Relaxed structures: NiCl2

The crystal structure of NiCl2 at 3 GPa was changed from R-3m to fluorite or octahedral (1T). The composition was held, and the atoms and the lattice relaxed at 3 GPa within each structure's symmetry.

NiCl2 (R-3m), at 3 GPa, spin-polarized, relaxed in rev-vdW-DF2 (VASP):
{"group": "R-3m", "cell": {"a": 3.4, "c": 16.152}, "sites": [["Cl", "6c", 0, 0, 0.2522], ["Ni", "3a", 0, 0, 0]]}

NiCl2 (Fm-3m), at 3 GPa, spin-polarized, relaxed in rev-vdW-DF2 (VASP):
{"group": "Fm-3m", "cell": {"a": 5.958}, "sites": [["Cl", "8c", 0.25, 0.25, 0.25], ["Ni", "4a", 0, 0, 0]]}

NiCl2 (P-3m1), at 3 GPa, spin-polarized, relaxed in rev-vdW-DF2 (VASP):
{"group": "P-3m1", "cell": {"a": 3.407, "c": 5.335}, "sites": [["Cl", "2d", "1/3", "2/3", 0.2447], ["Ni", "1a", 0, 0, 0]]}
